Crystal record: Mn7Co (I4/mmm)

Mn7Co was derived from V7Ru (I4/mmm) by replacing V by Mn, then replacing Ru by Co.

How was it computed?
The geometry is from PBEsol (VASP, 500 eV cutoff) under symmetry constraints. Single-point runs followed with r2SCAN (VASP). Values from the machine-learned potential SevenNet-0 follow a separate relaxation.

Computing times, on virtual CPUs of a shared AMD EPYC server
Method | k-points | One run
PBEsol (VASP) | 11×11×11 | not given
r2SCAN (VASP) | 11×11×11 | not given
SevenNet-0 | n/a | under 1 s on 1 CPU
PBEsol+DMFT (w2dynamics) | 12×12×12 | 14 min on 16 CPUs
One run is the wall time to compute the 8-atom cell from scratch, at fixed geometry with those k-points, plus any analysis of its bands, orbitals and charges, which differs between methods. DMFT's k-points and times are for primitive cells, which can have fewer atoms, and one run covers its bands and all the iterations of its loop.

The formation energy's elemental references include antiferromagnetic fcc Mn. Bulk Mn7Co was computed with one antiparallel order, which can lower its symmetry. At its relaxed geometry under PBEsol, the parallel order ends about 30 meV per magnetic atom higher, and no other order was tried.

Where are the atoms?
The crystal is tetragonal (I4/mmm). Its primitive cell in JSON:
{"lattice_angstrom": [[0.0, -3.4876, 0.0], [-3.4876, 0.0, 0.0], [1.7438, -1.7438, -6.9118]], "species": ["Mn", "Mn", "Mn", "Mn", "Mn", "Mn", "Mn", "Co"], "fractional": [[0.0, 0.0, 0.0], [0.2482, 0.7518, 0.5036], [0.7518, 0.2482, 0.4964], [0.6249, 0.8751, 0.7502], [0.3751, 0.1249, 0.2498], [0.1249, 0.3751, 0.7502], [0.8751, 0.6249, 0.2498], [0.5, 0.5, 0.0]]}

What does the calculation predict?
Property | PBEsol | SevenNet-0 | r2SCAN
Formation energy (eV/atom) | −0.027 | −0.009 | n/a
Spin moment per atom (μB) | 0.04 | n/a | 0.20
Volume per atom (Å³) | 10.51 | 10.80 | n/a
Bulk modulus (GPa) | n/a | 248 | n/a

It has no band gap in PBEsol, and the states at the Fermi level are mainly Mn d. Dynamical mean-field theory (PBEsol+DMFT in w2dynamics; U = 7.3 eV and J = 0.88 eV on Co d; U = 6 eV and J = 0.76 eV on Mn d) describes the paramagnet at 600 K. Such results depend on U and J. The paramagnet is a Fermi liquid. It has a mass enhancement of 1.9 and unscreened d moments of up to 0.8 μB.

What is known of its stability?
At 0 K, SevenNet-0 finds a vibration that is very soft or unstable.